Relaxed structures: In2Ga2BAs5

In In2Ga2BAs5, one As atom in 25 (next to 4 Ga) was replaced by P or Bi. All runs used one cell of 50 atoms, in which the atoms and the lattice relaxed.

In2Ga2BAs5 (I-4m2), relaxed in r2SCAN+SOC:
{"group": "I-4m2", "cell": {"a": 3.965, "c": 29.136}, "sites": [["As", "2d", 0, 0.5, 0.75], ["As", "4f", 0, 0.5, 0.1523], ["As", "4f", 0, 0.5, 0.5375], ["B", "2a", 0, 0, 0], ["Ga", "4e", 0, 0, 0.2009], ["In", "4e", 0, 0, 0.4048]]}

P substituting for As (next to 4 Ga) in In2Ga2BAs5 (I-4m2), 1 in 25, relaxed in r2SCAN:
{"group": "I-4", "cell": {"a": 8.851, "c": 29.101}, "sites": [["As", "4f", 0, 0.5, 0.0375], ["As", "4f", 0, 0.5, 0.6523], ["As", "8g", 0.0991, 0.2012, 0.3471], ["As", "8g", 0.0995, 0.2, 0.9624], ["As", "8g", 0.0996, 0.2015, 0.1528], ["As", "8g", 0.0999, 0.1998, 0.5376], ["As", "8g", 0.102, 0.1997, 0.7501], ["B", "2a", 0, 0, 0], ["B", "8g", 0.0997, 0.6998, 0.5], ["Ga", "4e", 0, 0, 0.2008], ["Ga", "8g", 0.0975, 0.6946, 0.2977], ["Ga", "8g", 0.0989, 0.7007, 0.7008], ["In", "4e", 0, 0, 0.4043], ["In", "8g", 0.1003, 0.7002, 0.0953], ["In", "8g", 0.1009, 0.7005, 0.9045], ["P", "2c", 0, 0.5, 0.25]]}

P substituting for As (next to 4 Ga) in In2Ga2BAs5 (I-4m2), 1 in 25, relaxed in PBEsol:
{"group": "I-4", "cell": {"a": 8.819, "c": 29.038}, "sites": [["As", "4e", 0, 0, 0.0981], ["As", "4e", 0, 0, 0.2868], ["As", "8g", 0.099, 0.7013, 0.5976], ["As", "8g", 0.0995, 0.7, 0.2132], ["As", "8g", 0.0996, 0.7016, 0.4024], ["As", "8g", 0.0999, 0.6997, 0.7868], ["As", "8g", 0.1021, 0.6997, 0.0001], ["B", "2c", 0, 0.5, 0.25], ["B", "8g", 0.0997, 0.1998, 0.75], ["Ga", "4f", 0, 0.5, 0.0494], ["Ga", "8g", 0.0974, 0.1944, 0.5479], ["Ga", "8g", 0.0988, 0.2007, 0.9506], ["In", "4f", 0, 0.5, 0.6548], ["In", "8g", 0.1003, 0.2002, 0.3448], ["In", "8g", 0.101, 0.2005, 0.155], ["P", "2b", 0, 0, 0.5]]}

P substituting for As (next to 4 Ga) in In2Ga2BAs5 (I-4m2), 1 in 25, relaxed in r2SCAN+SOC:
{"group": "I-4", "cell": {"a": 8.85, "c": 29.095}, "sites": [["As", "4e", 0, 0, 0.0977], ["As", "4e", 0, 0, 0.2876], ["As", "8g", 0.0991, 0.7012, 0.5972], ["As", "8g", 0.0995, 0.7, 0.2124], ["As", "8g", 0.0996, 0.7015, 0.4028], ["As", "8g", 0.0999, 0.6998, 0.7876], ["As", "8g", 0.102, 0.6997, 0.0001], ["B", "2c", 0, 0.5, 0.25], ["B", "8g", 0.0997, 0.1998, 0.75], ["Ga", "4f", 0, 0.5, 0.0492], ["Ga", "8g", 0.0975, 0.1946, 0.5477], ["Ga", "8g", 0.0989, 0.2007, 0.9508], ["In", "4f", 0, 0.5, 0.6543], ["In", "8g", 0.1003, 0.2003, 0.3453], ["In", "8g", 0.1009, 0.2005, 0.1545], ["P", "2b", 0, 0, 0.5]]}

Bi substituting for As (next to 4 Ga) in In2Ga2BAs5 (I-4m2), 1 in 25, relaxed in r2SCAN:
{"group": "I-4", "cell": {"a": 8.911, "c": 29.263}, "sites": [["As", "4e", 0, 0, 0.0977], ["As", "4e", 0, 0, 0.2874], ["As", "8g", 0.0943, 0.7007, 0.9997], ["As", "8g", 0.1004, 0.7008, 0.7871], ["As", "8g", 0.1015, 0.6959, 0.4009], ["As", "8g", 0.1015, 0.7001, 0.2128], ["As", "8g", 0.1023, 0.6964, 0.5992], ["B", "2c", 0, 0.5, 0.25], ["B", "8g", 0.1011, 0.2006, 0.7499], ["Bi", "2b", 0, 0, 0.5], ["Ga", "4f", 0, 0.5, 0.049], ["Ga", "8g", 0.1033, 0.198, 0.951], ["Ga", "8g", 0.107, 0.2152, 0.5532], ["In", "4f", 0, 0.5, 0.6564], ["In", "8g", 0.0974, 0.1985, 0.1557], ["In", "8g", 0.0991, 0.1993, 0.345]]}

Bi substituting for As (next to 4 Ga) in In2Ga2BAs5 (I-4m2), 1 in 25, relaxed in PBEsol:
{"group": "I-4", "cell": {"a": 8.877, "c": 29.196}, "sites": [["As", "4e", 0, 0, 0.0982], ["As", "4e", 0, 0, 0.2866], ["As", "8g", 0.0944, 0.7006, 0.9997], ["As", "8g", 0.1003, 0.7009, 0.7863], ["As", "8g", 0.1014, 0.6957, 0.4004], ["As", "8g", 0.1015, 0.7, 0.2136], ["As", "8g", 0.1024, 0.6962, 0.5997], ["B", "2c", 0, 0.5, 0.25], ["B", "8g", 0.101, 0.2005, 0.7499], ["Bi", "2b", 0, 0, 0.5], ["Ga", "4f", 0, 0.5, 0.0492], ["Ga", "8g", 0.1034, 0.1981, 0.9507], ["Ga", "8g", 0.1071, 0.2154, 0.5535], ["In", "4f", 0, 0.5, 0.6571], ["In", "8g", 0.0973, 0.1984, 0.1563], ["In", "8g", 0.0992, 0.1993, 0.3444]]}

Bi substituting for As (next to 4 Ga) in In2Ga2BAs5 (I-4m2), 1 in 25, relaxed in r2SCAN+SOC:
{"group": "I-4", "cell": {"a": 8.913, "c": 29.289}, "sites": [["As", "4e", 0, 0, 0.0978], ["As", "4e", 0, 0, 0.2873], ["As", "8g", 0.0945, 0.7007, 0.9997], ["As", "8g", 0.1004, 0.7008, 0.787], ["As", "8g", 0.1014, 0.6959, 0.4009], ["As", "8g", 0.1014, 0.7002, 0.2129], ["As", "8g", 0.1023, 0.6964, 0.5992], ["B", "2c", 0, 0.5, 0.25], ["B", "8g", 0.101, 0.2005, 0.7499], ["Bi", "2b", 0, 0, 0.5], ["Ga", "4f", 0, 0.5, 0.0491], ["Ga", "8g", 0.1031, 0.1981, 0.9509], ["Ga", "8g", 0.107, 0.2152, 0.5533], ["In", "4f", 0, 0.5, 0.6565], ["In", "8g", 0.0974, 0.1985, 0.1558], ["In", "8g", 0.0992, 0.1994, 0.3449]]}
